Relaxed structures from a DFT study of S on O's site in HfZrO4 (Cmmm)

They can include metastable forms and reference structures, such as a clean host or a free molecule. Learned potentials proposed many of the starting structures, and made any amorphous part.

A periodic cell (Hf24O95SZr24, charge +2), relaxed in r2SCAN:
144
Lattice="-13.71 0 0 -6.855 -6.8707 9.7154 -6.855 6.8707 9.7154" pbc="T T T"
O -4.828 0.003 0.009
Zr -3.492 0.005 1.64
Zr -10.15 0.005 1.744
O -15.751 0.009 3.212
Hf -6.825 0.016 3.248
O -11.591 -0.175 3.301
O -8.911 0.029 3.313
O -4.764 0.012 3.261
Hf -13.704 -0.258 3.365
O -6.846 -1.333 4.842
O -13.681 1.261 4.813
O -10.316 2.12 4.841
Zr -13.699 3.392 4.831
O -17.123 -2.098 4.861
O -10.256 -2.113 4.891
Zr -17.102 0.019 4.877
Zr -10.305 0.006 4.922
O -6.843 1.316 4.862
O -17.107 2.128 4.858
O -13.707 -1.386 4.993
O -5.492 3.41 6.447
O -15.062 -3.473 6.495
O -12.356 -3.471 6.492
O -8.19 -3.468 6.482
O -5.514 -3.46 6.479
Hf -17.141 -3.413 6.473
Hf -10.274 -3.44 6.481
Hf -6.845 -0.052 6.451
O -15.776 0.038 6.482
Hf -13.703 0.042 6.535
O -11.628 0.023 6.517
O -8.924 -0.001 6.497
O -4.756 -0.002 6.468
O -15.05 3.442 6.465
O -12.371 3.421 6.458
Hf -10.277 3.433 6.473
O -8.198 3.407 6.461
Hf -17.131 3.459 6.468
O -6.8 5.468 7.928
O -13.745 -5.567 8.092
O -6.89 -5.642 8.13
O -17.181 -4.751 8.121
O -10.281 -4.765 8.111
Zr -6.849 -3.501 8.098
Zr -13.7 -3.432 8.102
O -17.096 -2.093 8.083
O -10.271 -2.114 8.1
O -13.71 -1.318 8.103
O -6.869 -1.337 8.094
Zr -17.128 0.018 8.097
Zr -10.263 0.001 8.117
O -13.71 1.337 8.124
O -6.839 1.304 8.058
O -17.134 2.144 8.088
O -10.268 2.122 8.105
Zr -13.706 3.439 8.091
Zr -6.832 3.356 8.051
O -17.203 4.82 8.113
O -10.312 4.774 8.078
O -13.739 5.549 8.101
Hf -7.118 6.525 9.553
Hf -13.75 -6.864 9.722
Hf -17.118 -3.39 9.723
O -15.048 -3.43 9.714
O -12.355 -3.444 9.72
Hf -10.278 -3.428 9.716
O -8.18 -3.427 9.741
O -19.194 -3.259 9.671
O -18.484 0.032 9.703
O -15.792 0.022 9.718
Hf -13.709 -0.004 9.728
O -11.623 0.004 9.721
O -8.915 0.015 9.716
Hf -6.841 0.038 9.655
O -19.23 3.46 9.707
Hf -17.137 3.451 9.712
O -15.062 3.455 9.703
O -12.366 3.459 9.713
Hf -10.289 3.455 9.707
O -8.188 3.533 9.67
O -9.032 6.837 9.697
O -18.821 -6.516 10.179
S -19.871 -5.587 11.129
O -13.748 -5.551 11.336
O -10.284 -4.766 11.328
Zr -13.705 -3.434 11.333
Zr -20.543 -3.137 11.304
O -17.132 -2.08 11.336
O -10.248 -2.104 11.337
O -13.71 -1.326 11.327
O -20.552 -1.191 11.333
Zr -17.145 0.036 11.324
Zr -10.268 0.017 11.312
O -20.582 1.342 11.32
O -13.716 1.331 11.327
O -17.157 2.147 11.339
O -10.25 2.131 11.323
Zr -20.576 3.391 11.334
Zr -13.718 3.44 11.328
O -17.141 4.796 11.313
O -10.29 4.773 11.339
O -20.66 5.497 11.332
O -13.753 5.563 11.341
O -17.105 -4.736 11.357
O -21.872 -3.501 12.875
O -12.347 -3.449 12.942
Hf -10.271 -3.438 12.944
O -15.794 0.012 12.937
Hf -13.722 -0.007 12.923
O -11.633 0.013 12.922
O -12.366 3.444 12.946
O -15.066 3.452 12.947
Hf -17.128 -3.397 12.96
O -15.047 -3.419 12.952
O -19.214 -3.313 12.952
O -22.646 0.027 12.952
O -18.49 0.026 12.957
Hf -20.563 0.064 12.995
O -21.906 3.446 12.977
Hf -10.285 3.445 12.952
O -19.235 3.477 12.962
Hf -17.146 3.466 12.966
Zr -10.331 0.015 14.511
O -13.713 1.331 14.53
Zr -13.705 -3.435 14.559
O -23.972 -2.097 14.553
O -17.113 -2.095 14.588
O -20.605 -1.329 14.554
O -13.705 -1.314 14.551
Zr -17.107 0.01 14.551
O -20.575 1.312 14.607
O -17.143 2.122 14.559
O -10.284 2.12 14.57
Zr -20.57 3.379 14.607
Zr -13.716 3.442 14.561
Hf -13.721 0.05 16.125
O -22.659 0.014 16.18
Hf -20.553 -0.044 16.199
O -18.51 0.003 16.154
O -15.809 0.019 16.209
O -11.627 0.04 16.183
Zr -23.909 0.049 17.692
Zr -17.245 0.012 17.775
O -22.737 0 19.426

A periodic cell (Hf24O95SZr24, charge +4), relaxed in r2SCAN:
144
Lattice="-13.71 0 0 -6.855 -6.8707 9.7154 -6.855 6.8707 9.7154" pbc="T T T"
O -1.964 0.023 0.043
Zr -3.425 0.009 1.554
Zr -10.064 0.094 1.584
Hf -12.517 -1.333 3.227
O -8.807 -0.038 3.236
Hf -6.74 -0.004 3.232
O -4.659 -0.01 3.236
O -11.402 0.257 3.231
S -14.147 0.712 3.234
O -15.646 0.174 3.252
O -10.557 -2.028 4.705
O -13.919 1.296 4.699
O -6.776 -1.353 4.839
Zr -6.867 3.41 4.838
O -17.119 -2.099 4.856
O -13.547 -1.479 4.942
Zr -17.146 0.01 4.936
Zr -10.076 0.101 4.891
O -6.837 1.28 4.873
O -17.121 2.113 4.865
O -10.198 2.148 4.876
O -11.591 0.072 6.414
O -5.508 3.383 6.448
O -15.1 -3.459 6.55
O -12.407 -3.533 6.477
O -5.542 -3.492 6.492
Hf -17.19 -3.431 6.486
Hf -10.354 -3.394 6.481
O -8.239 -3.406 6.463
Hf -13.654 -0.095 6.511
O -8.877 -0.074 6.528
Hf -6.807 -0.088 6.458
O -15.74 -0.025 6.473
O -4.73 0.007 6.492
Hf -17.146 3.448 6.471
O -15.059 3.434 6.468
O -12.383 3.369 6.466
O -8.204 3.429 6.466
Hf -10.285 3.47 6.495
Zr -6.833 3.31 8.033
O -6.79 5.464 8.006
O -13.689 -5.582 8.114
O -6.846 -5.636 8.092
O -17.15 -4.751 8.104
O -10.264 -4.732 8.064
Zr -13.691 -3.479 8.14
Zr -6.896 -3.531 8.113
O -17.18 -2.099 8.098
O -10.33 -2.102 8.097
O -6.807 -1.402 8.105
O -13.652 -1.346 8.079
Zr -17.084 0.016 8.132
Zr -10.305 0.019 8.111
O -6.838 1.249 8.071
O -13.711 1.285 8.069
O -17.136 2.139 8.13
O -10.284 2.125 8.089
Zr -13.755 3.391 8.105
O -17.204 4.776 8.102
O -10.284 4.786 8.103
O -13.651 5.508 8.099
Hf -6.777 6.626 9.538
O -8.236 3.424 9.63
O -11.559 -6.852 9.701
O -12.362 -3.47 9.735
Hf -17.153 -3.412 9.702
O -15.066 -3.425 9.712
Hf -10.294 -3.431 9.725
Hf -6.836 -0.059 9.653
O -18.469 0 9.71
O -15.77 -0.021 9.727
Hf -13.689 -0.005 9.725
O -11.616 0.019 9.723
O -8.916 -0.025 9.697
O -19.274 3.352 9.71
O -12.391 3.404 9.71
Hf -10.333 3.442 9.705
Hf -17.214 3.471 9.707
O -15.104 3.49 9.739
O -15.73 6.809 9.656
Hf -13.647 6.832 9.719
O -18.467 -6.805 9.774
O -19.257 -3.562 9.775
O -8.197 -3.519 9.765
Zr -20.748 3.26 11.244
O -20.428 5.42 11.242
O -13.689 -5.575 11.321
O -10.261 -4.761 11.34
O -17.043 -4.73 11.319
Zr -13.731 -3.449 11.34
O -17.185 -2.104 11.342
O -10.277 -2.111 11.328
O -20.532 -1.337 11.338
O -13.69 -1.339 11.318
Zr -17.129 -0.009 11.336
Zr -10.257 0.002 11.334
O -20.575 1.252 11.316
O -13.718 1.316 11.319
O -17.141 2.134 11.311
O -10.237 2.127 11.323
Zr -13.718 3.43 11.327
O -10.246 4.776 11.336
O -13.63 5.534 11.336
Zr -20.586 -3.295 11.369
O -17.426 4.848 11.49
O -19.238 -3.521 12.946
O -12.372 -3.468 12.946
O -15.066 -3.433 12.95
O -22.615 -0.013 12.95
O -18.48 0.034 12.95
O -15.786 0.012 12.949
Hf -13.688 -0.022 12.916
O -11.607 0.018 12.944
O -19.303 3.468 12.945
O -21.919 -3.372 12.97
Hf -17.143 -3.424 12.953
Hf -10.302 -3.431 12.958
Hf -20.548 0.002 12.97
Hf -17.081 3.324 12.953
O -21.933 3.419 12.954
O -12.38 3.409 12.952
Hf -10.324 3.436 12.954
O -15.077 3.474 12.953
O -13.686 -1.344 14.541
O -13.714 1.314 14.537
Zr -20.562 -3.337 14.595
O -17.183 -2.1 14.563
O -10.294 -2.107 14.578
O -20.525 -1.323 14.575
Zr -23.966 0.001 14.56
Zr -17.13 -0.007 14.564
O -20.559 1.261 14.586
O -23.961 2.125 14.578
O -17.139 2.133 14.593
Zr -13.718 3.42 14.587
Zr -20.738 3.277 14.665
Hf -13.68 -0.001 16.093
O -22.624 -0.015 16.203
O -18.449 0.009 16.212
O -15.759 -0.019 16.166
O -11.612 0.02 16.172
Hf -20.537 -0.037 16.253
Zr -23.999 0.022 17.784
Zr -17.063 0.031 17.774

A periodic cell (Hf24O95SZr24, charge +1, atomic moments summing to 0.7 μB), relaxed in r2SCAN:
144
Lattice="-13.71 0 0 -6.855 -6.8707 9.7154 -6.855 6.8707 9.7154" pbc="T T T"
Zr -10.288 -0.002 1.619
Zr -3.42 -0.004 1.619
O -11.657 -0.068 3.248
O -8.947 0.01 3.232
Hf -6.854 0.014 3.227
O -4.762 0.013 3.231
O -15.765 -0.083 3.251
Hf -13.708 -0.303 3.401
O -6.853 -1.327 4.835
O -13.711 1.263 4.844
O -17.093 2.118 4.835
O -10.316 2.118 4.836
Zr -13.712 3.391 4.838
Zr -6.852 -3.424 4.854
O -17.141 -2.105 4.875
O -10.279 -2.105 4.874
Zr -17.141 0.008 4.868
Zr -10.277 0.009 4.868
O -6.854 1.314 4.85
O -13.709 -1.396 5.055
Hf -6.854 -0.048 6.446
O -8.209 3.405 6.444
O -5.497 3.402 6.445
O -15.064 -3.466 6.51
O -12.352 -3.468 6.509
Hf -17.142 -3.434 6.484
Hf -10.275 -3.434 6.484
O -8.19 -3.441 6.488
O -5.517 -3.442 6.49
O -15.792 0.029 6.488
O -11.628 0.032 6.486
O -8.936 -0.001 6.472
O -4.773 0.001 6.472
Hf -17.13 3.436 6.47
O -15.044 3.429 6.466
O -12.372 3.429 6.464
Hf -10.287 3.437 6.47
Hf -13.71 0.056 6.55
O -6.853 5.475 7.899
O -6.856 1.329 8.03
Zr -6.855 3.386 8.045
O -13.709 -5.557 8.104
O -6.856 -5.607 8.11
O -17.171 -4.753 8.118
O -10.238 -4.752 8.119
Zr -6.857 -3.479 8.116
Zr -13.706 -3.434 8.112
O -17.132 -2.104 8.099
O -10.285 -2.103 8.097
O -13.708 -1.317 8.122
O -6.852 -1.31 8.11
Zr -17.135 0.007 8.1
Zr -10.286 0.008 8.1
O -13.71 1.343 8.143
O -17.14 2.123 8.096
O -10.276 2.123 8.095
Zr -13.707 3.447 8.1
O -17.132 4.766 8.079
O -10.287 4.766 8.079
O -13.709 5.543 8.119
Hf -6.853 6.568 9.553
O -15.802 -6.86 9.722
Hf -13.709 -6.857 9.727
O -11.617 -6.857 9.723
Hf -17.133 -3.418 9.72
O -15.058 -3.438 9.727
O -12.352 -3.441 9.726
Hf -10.271 -3.415 9.721
O -19.222 -3.33 9.734
O -8.187 -3.314 9.737
O -18.492 0.041 9.711
O -15.795 0.011 9.722
Hf -13.709 -0.004 9.738
O -11.624 0.013 9.722
O -8.928 0.045 9.71
Hf -6.856 0.107 9.653
O -15.058 3.449 9.715
O -12.359 3.448 9.715
O -19.23 3.481 9.684
Hf -17.135 3.452 9.709
Hf -10.28 3.452 9.709
O -8.186 3.483 9.686
O -18.511 6.802 9.706
O -8.91 6.788 9.702
S -20.609 -5.453 11.335
O -13.71 -5.543 11.335
O -17.184 -4.757 11.335
O -10.22 -4.758 11.335
Zr -13.701 -3.435 11.335
Zr -20.541 -3.018 11.335
O -17.146 -2.091 11.335
O -10.279 -2.089 11.335
O -13.708 -1.326 11.335
O -20.575 -1.082 11.335
Zr -17.141 0.026 11.335
Zr -10.278 0.026 11.335
O -13.71 1.333 11.335
O -20.562 1.392 11.335
O -17.16 2.134 11.335
O -10.257 2.135 11.335
Zr -20.561 3.422 11.334
Zr -13.709 3.445 11.335
O -17.139 4.765 11.335
O -10.282 4.764 11.335
O -20.557 5.51 11.335
O -13.709 5.555 11.335
Hf -17.133 -3.418 12.95
O -15.058 -3.438 12.942
O -12.352 -3.441 12.944
Hf -10.271 -3.415 12.949
O -21.897 -3.313 12.932
O -19.221 -3.331 12.935
O -15.795 0.011 12.948
Hf -13.709 -0.004 12.931
O -11.624 0.013 12.948
O -22.638 0.044 12.96
O -18.492 0.041 12.958
Hf -20.566 0.106 13.017
O -15.058 3.449 12.955
O -12.359 3.448 12.954
O -21.896 3.483 12.983
O -19.23 3.482 12.985
Hf -17.136 3.452 12.96
Hf -10.28 3.452 12.96
O -13.708 -1.317 14.547
O -13.709 1.343 14.527
Zr -13.706 -3.434 14.558
O -17.132 -2.104 14.57
O -10.285 -2.104 14.573
O -20.562 -1.31 14.56
Zr -17.134 0.007 14.569
Zr -10.286 0.008 14.57
O -20.566 1.329 14.639
O -23.986 2.123 14.574
O -17.14 2.123 14.574
Zr -20.565 3.385 14.624
Hf -13.71 0.057 16.119
O -22.646 0 16.198
Hf -20.564 -0.048 16.224
O -18.483 0.001 16.197
O -15.792 0.029 16.182
O -11.628 0.031 16.183
Zr -23.987 0.008 17.802
Zr -17.142 0.008 17.802

A periodic cell (Hf24O95SZr24, charge +3, atomic moments summing to 0.8 μB), relaxed in r2SCAN:
144
Lattice="-13.71 0 0 -6.855 -6.8707 9.7154 -6.855 6.8707 9.7154" pbc="T T T"
Hf -6.85 0.003 0.013
Zr -10.239 0.003 1.647
Zr -3.447 0.001 1.629
O -15.735 0.04 3.227
O -8.931 -0.018 3.243
Hf -6.84 -0.009 3.236
O -11.637 -0.036 3.262
O -4.753 -0.005 3.251
Hf -13.698 -0.191 3.439
O -6.833 -1.353 4.847
O -10.312 2.124 4.836
O -17.124 -2.116 4.876
O -10.265 -2.105 4.869
Zr -17.115 0 4.873
Zr -10.263 0.01 4.881
O -13.666 1.291 4.855
O -6.849 1.289 4.87
O -17.136 2.103 4.865
Zr -13.624 3.42 4.909
Zr -6.865 3.416 4.868
O -13.718 -1.362 4.969
O -8.19 -3.468 6.458
O -5.521 -3.483 6.502
Hf -17.14 -3.447 6.485
O -15.05 -3.444 6.514
O -12.349 -3.442 6.461
Hf -10.293 -3.432 6.464
Hf -6.832 -0.07 6.451
O -15.771 0.008 6.496
O -11.614 0.013 6.493
O -8.911 -0.025 6.486
O -4.757 -0.019 6.475
Hf -17.112 3.428 6.476
O -15.024 3.421 6.47
O -12.342 3.422 6.509
Hf -10.253 3.434 6.483
O -8.192 3.391 6.467
O -5.489 3.399 6.46
Hf -13.692 0.05 6.571
O -6.846 5.457 7.894
Zr -6.952 -3.506 8.011
O -13.694 -5.555 8.093
O -6.886 -5.624 8.067
O -17.14 -4.764 8.138
O -10.258 -4.753 8.096
Zr -13.636 -3.444 8.08
O -17.199 -2.131 8.134
O -10.247 -2.122 8.1
O -13.676 -1.325 8.105
Zr -17.129 0.01 8.102
Zr -10.265 0.001 8.105
O -13.693 1.332 8.143
O -6.843 1.29 8.056
O -17.136 2.117 8.107
O -10.244 2.117 8.109
Zr -13.71 3.446 8.123
Zr -6.821 3.355 8.06
O -17.112 4.765 8.084
O -10.271 4.769 8.084
O -13.704 5.546 8.108
O -6.799 -1.39 8.157
Hf -6.984 6.574 9.492
O -18.51 6.704 9.649
O -15.793 -6.863 9.719
O -11.623 -6.86 9.717
O -8.162 -3.471 9.74
Hf -16.956 -3.419 9.724
O -14.993 -3.412 9.694
O -12.336 -3.439 9.74
Hf -10.291 -3.44 9.716
O -18.479 0.037 9.716
O -15.778 -0.025 9.714
Hf -13.69 -0.017 9.744
O -11.601 -0.022 9.728
O -8.9 0.006 9.709
Hf -6.833 0.071 9.677
O -15.049 3.442 9.719
O -12.345 3.448 9.719
O -19.215 3.495 9.703
Hf -17.124 3.455 9.717
Hf -10.267 3.455 9.714
O -8.161 3.547 9.699
O -19.232 -3.912 9.931
S -19.498 -5.304 10.768
O -13.704 -5.552 11.345
O -10.257 -4.761 11.342
O -16.936 -4.734 11.347
O -17.19 -2.107 11.3
O -13.692 -1.349 11.326
O -20.539 -1.213 11.337
Zr -17.127 0.03 11.328
Zr -10.247 0.017 11.327
O -13.697 1.319 11.327
O -20.554 1.387 11.324
O -17.144 2.134 11.334
O -10.226 2.124 11.329
Zr -13.704 3.435 11.321
Zr -20.542 3.466 11.332
O -17.114 4.777 11.337
O -10.263 4.769 11.343
O -13.7 5.547 11.335
O -20.56 5.678 11.337
Zr -13.699 -3.455 11.36
O -10.147 -2.127 11.351
Zr -20.83 -3.12 11.469
O -19.27 -3.395 12.885
O -18.474 0.032 12.948
O -15.779 -0.018 12.935
Hf -13.695 -0.025 12.914
O -11.604 -0.016 12.926
O -12.34 3.435 12.936
O -21.938 -3.485 13.044
O -12.368 -3.455 12.952
Hf -10.334 -3.45 12.978
Hf -17.139 -3.404 12.951
O -15.053 -3.402 12.962
O -22.61 0.021 12.953
Hf -20.535 0.102 12.999
O -15.039 3.439 12.955
Hf -10.264 3.441 12.954
O -21.887 3.494 12.955
O -19.224 3.499 12.97
Hf -17.122 3.454 12.958
O -20.537 -1.321 14.543
O -13.688 -1.339 14.536
Zr -10.28 -0.006 14.546
O -13.691 1.322 14.509
Zr -13.662 3.424 14.522
O -17.146 -2.109 14.574
O -10.283 -2.117 14.572
Zr -17.103 0.009 14.56
O -20.555 1.331 14.611
O -23.973 2.117 14.574
O -17.132 2.122 14.564
Zr -20.586 3.384 14.589
Hf -13.686 0.022 16.087
O -22.621 -0.008 16.166
Hf -20.545 -0.042 16.214
O -18.478 0.006 16.174
O -15.783 0.012 16.18
O -11.605 0.028 16.177
Zr -23.922 -0.003 17.758
Zr -17.171 0.007 17.78
O -15.797 -0.003 19.423

A periodic cell (Hf24O95SZr24, charge +6), relaxed in r2SCAN:
144
Lattice="-13.71 0 0 -6.855 -6.8707 9.7154 -6.855 6.8707 9.7154" pbc="T T T"
O -1.993 0.031 0.064
Zr -3.502 -0.023 1.518
Zr -10.092 0.119 1.585
Hf -12.392 -1.429 3.207
O -8.839 -0.019 3.24
Hf -6.776 0.002 3.231
O -4.685 -0.004 3.233
O -11.458 0.275 3.229
O -15.661 0.358 3.298
S -14.467 1.277 3.285
O -10.58 -2.033 4.672
O -13.936 1.34 4.716
O -17.124 -2.107 4.843
O -13.558 -1.429 4.832
O -6.775 -1.349 4.835
Zr -10.119 0.118 4.89
O -6.849 1.286 4.881
O -3.455 2.095 4.878
O -10.217 2.163 4.886
Zr -6.895 3.411 4.86
Zr -3.537 -0.021 4.974
O -8.245 -3.39 6.438
O -15.767 -0.03 6.447
O -11.624 0.063 6.414
O -15.016 3.433 6.424
O -5.489 3.42 6.432
O -12.407 -3.49 6.462
O -5.548 -3.489 6.502
Hf -17.191 -3.439 6.486
Hf -10.357 -3.379 6.479
Hf -13.686 -0.137 6.509
O -8.911 -0.078 6.517
Hf -6.852 -0.095 6.46
O -4.77 -0.003 6.534
O -12.345 3.399 6.536
O -8.186 3.444 6.481
Hf -17.117 3.454 6.456
Hf -10.227 3.485 6.519
O -15.094 -3.432 6.554
Zr -6.786 3.334 8.043
O -6.801 5.476 8.029
O -13.697 -5.581 8.116
O -6.863 -5.634 8.105
O -17.141 -4.749 8.102
O -10.252 -4.723 8.065
Zr -13.653 -3.486 8.128
Zr -6.95 -3.53 8.059
O -17.161 -2.093 8.085
O -10.311 -2.107 8.109
O -13.665 -1.35 8.074
O -6.851 -1.398 8.117
Zr -17.079 0.021 8.144
Zr -10.325 0.016 8.113
O -13.736 1.274 8.053
O -6.85 1.271 8.058
O -10.283 2.123 8.087
O -17.119 2.153 8.125
O -17.188 4.771 8.092
O -10.272 4.789 8.116
O -13.687 5.499 8.091
Zr -13.814 3.375 8.157
Hf -6.854 -0.013 9.631
O -8.235 3.443 9.615
Hf -6.803 6.633 9.565
O -19.216 -3.511 9.702
Hf -17.099 -3.393 9.677
O -15.05 -3.414 9.696
O -12.348 -3.441 9.745
Hf -10.271 -3.436 9.735
O -18.48 0.006 9.706
O -15.776 -0.04 9.736
Hf -13.693 -0.01 9.729
O -11.623 -0.014 9.733
O -8.931 -0.02 9.693
O -19.277 3.395 9.73
O -12.4 3.401 9.702
Hf -10.339 3.431 9.703
Hf -17.22 3.481 9.707
O -15.757 6.8 9.664
Hf -13.685 6.81 9.721
O -18.488 -6.806 9.778
O -8.156 -3.547 9.812
O -15.114 3.502 9.764
Zr -20.404 -3.209 11.238
Zr -20.786 3.293 11.242
O -13.709 -5.573 11.311
O -10.334 -4.788 11.321
O -17.056 -4.713 11.308
Zr -13.759 -3.451 11.317
O -17.233 -2.106 11.34
O -13.701 -1.345 11.323
Zr -17.14 -0.007 11.338
Zr -10.252 -0.014 11.338
O -20.588 1.287 11.295
O -13.72 1.312 11.316
O -17.129 2.131 11.292
O -10.241 2.112 11.316
Zr -13.705 3.419 11.338
O -10.241 4.764 11.348
O -20.448 5.477 11.336
O -13.637 5.531 11.344
O -10.175 -2.156 11.392
O -20.562 -1.296 11.357
O -17.455 4.849 11.53
O -21.858 -4.081 12.884
O -19.262 -3.526 12.942
O -12.403 -3.48 12.945
Hf -13.695 -0.027 12.921
O -11.61 -0.01 12.944
O -19.288 3.403 12.941
Hf -10.445 -3.498 12.953
Hf -17.124 -3.421 12.952
O -15.076 -3.423 12.95
O -22.615 0.024 12.95
O -15.797 0.009 12.95
Hf -20.555 0.092 12.969
O -18.491 0.06 12.951
Hf -17.058 3.273 12.956
O -21.941 3.396 12.958
O -12.376 3.399 12.95
Hf -10.325 3.404 12.954
O -15.065 3.463 12.956
O -23.905 -2.149 14.507
O -20.561 -1.317 14.532
O -13.696 -1.349 14.541
O -13.713 1.311 14.546
O -17.231 -2.107 14.565
Zr -23.964 -0.013 14.557
Zr -17.139 -0.008 14.565
O -20.57 1.286 14.614
O -23.966 2.111 14.586
O -17.13 2.128 14.614
Zr -13.697 3.415 14.575
Zr -20.376 -3.273 14.712
Zr -20.756 3.306 14.662
Hf -13.683 -0.006 16.102
O -22.637 -0.023 16.206
O -18.464 0.001 16.212
O -15.766 -0.039 16.162
O -11.617 -0.014 16.162
Hf -20.557 -0.021 16.268
Zr -24.021 0.019 17.784
Zr -17.065 0.032 17.76
O -18.446 -0.007 19.391

A periodic cell (Hf24O95SZr24, charge +5, atomic moments summing to 0.7 μB), relaxed in r2SCAN:
144
Lattice="-13.71 0 0 -6.855 -6.8707 9.7154 -6.855 6.8707 9.7154" pbc="T T T"
O -1.973 0.022 0.061
Zr -3.482 0.001 1.524
Zr -10.074 0.118 1.584
Hf -12.385 -1.426 3.205
O -8.825 -0.028 3.24
Hf -6.76 0.009 3.233
O -4.669 0.003 3.234
O -11.435 0.275 3.229
O -15.632 0.192 3.293
S -14.234 0.783 3.318
O -10.583 -2.028 4.666
O -13.938 1.293 4.726
O -6.769 -1.346 4.838
Zr -6.868 3.417 4.839
Zr -6.851 -3.446 4.871
O -17.131 -2.093 4.852
O -13.531 -1.437 4.858
Zr -10.102 0.118 4.892
O -6.84 1.284 4.88
O -17.118 2.102 4.864
O -10.204 2.154 4.879
Zr -3.519 0.002 4.975
O -11.61 0.06 6.418
O -15.054 3.442 6.447
O -5.503 3.393 6.444
O -12.412 -3.492 6.474
O -5.544 -3.487 6.5
Hf -17.191 -3.429 6.489
Hf -10.353 -3.385 6.488
O -8.239 -3.388 6.459
Hf -13.666 -0.14 6.54
O -8.899 -0.081 6.521
Hf -6.839 -0.09 6.461
O -15.755 -0.04 6.457
O -4.758 0.011 6.532
O -12.388 3.379 6.456
O -8.205 3.442 6.465
Hf -17.141 3.451 6.466
Hf -10.284 3.48 6.498
O -15.098 -3.423 6.552
Zr -6.828 3.324 8.028
O -6.792 5.472 8.007
O -13.699 -5.582 8.115
O -6.856 -5.635 8.107
O -17.144 -4.746 8.105
O -10.262 -4.726 8.059
Zr -13.687 -3.491 8.148
Zr -6.906 -3.525 8.109
O -17.176 -2.092 8.099
O -10.326 -2.1 8.107
O -13.658 -1.354 8.101
O -6.826 -1.392 8.115
Zr -17.071 0.019 8.148
Zr -10.312 0.021 8.118
O -13.725 1.273 8.057
O -6.855 1.265 8.064
O -17.132 2.146 8.131
O -10.289 2.129 8.085
Zr -13.766 3.385 8.098
O -17.201 4.777 8.095
O -10.291 4.793 8.103
O -13.663 5.507 8.093
Hf -6.783 6.623 9.543
Hf -6.84 -0.028 9.642
O -8.241 3.454 9.62
O -12.357 -3.471 9.738
Hf -17.147 -3.401 9.697
O -15.064 -3.419 9.715
Hf -10.287 -3.43 9.73
O -18.471 0.011 9.709
O -15.769 -0.024 9.738
Hf -13.688 0.004 9.743
O -11.619 0.022 9.728
O -8.921 -0.017 9.696
O -19.281 3.388 9.716
O -12.396 3.402 9.699
Hf -10.34 3.442 9.701
Hf -17.217 3.475 9.7
O -15.106 3.501 9.737
O -15.743 6.8 9.662
Hf -13.672 6.822 9.721
O -18.475 -6.807 9.778
O -19.253 -3.541 9.766
O -8.189 -3.514 9.778
Zr -20.775 3.289 11.238
O -13.7 -5.575 11.315
O -10.259 -4.774 11.342
O -17.045 -4.722 11.315
Zr -13.728 -3.443 11.34
Zr -20.557 -3.221 11.346
O -17.201 -2.1 11.347
O -10.262 -2.113 11.336
O -13.69 -1.335 11.325
Zr -17.136 -0.009 11.34
Zr -10.257 0.004 11.336
O -20.589 1.287 11.3
O -13.719 1.32 11.323
O -17.129 2.133 11.293
O -10.232 2.131 11.319
Zr -13.714 3.433 11.321
O -10.249 4.781 11.34
O -20.422 5.459 11.306
O -13.629 5.536 11.34
O -20.529 -1.285 11.351
O -17.454 4.852 11.53
O -21.899 -3.462 12.944
O -19.242 -3.539 12.94
O -12.371 -3.473 12.946
O -15.068 -3.431 12.95
Hf -13.688 -0.016 12.924
O -11.606 0.023 12.946
O -19.288 3.404 12.941
O -12.378 3.408 12.949
Hf -17.139 -3.421 12.953
Hf -10.307 -3.439 12.956
O -22.614 0.006 12.95
O -15.79 0.025 12.951
Hf -20.552 0.078 12.969
O -18.485 0.067 12.952
Hf -17.052 3.275 12.956
O -21.936 3.425 12.958
Hf -10.329 3.432 12.955
O -15.066 3.472 12.954
O -13.687 -1.338 14.542
O -13.713 1.319 14.543
Zr -20.546 -3.278 14.592
O -23.98 -2.111 14.566
O -17.198 -2.097 14.556
O -20.528 -1.294 14.551
Zr -23.965 0.004 14.561
Zr -17.134 -0.009 14.564
O -20.57 1.291 14.608
O -23.957 2.129 14.583
O -17.129 2.131 14.614
Zr -20.746 3.305 14.667
Hf -13.678 0.005 16.097
O -22.627 -0.015 16.206
O -18.452 0.012 16.214
O -15.76 -0.023 16.163
O -11.613 0.019 16.171
Hf -20.541 -0.028 16.26
Zr -24.006 0.024 17.782
Zr -17.054 0.034 17.762
O -18.432 0.017 19.396
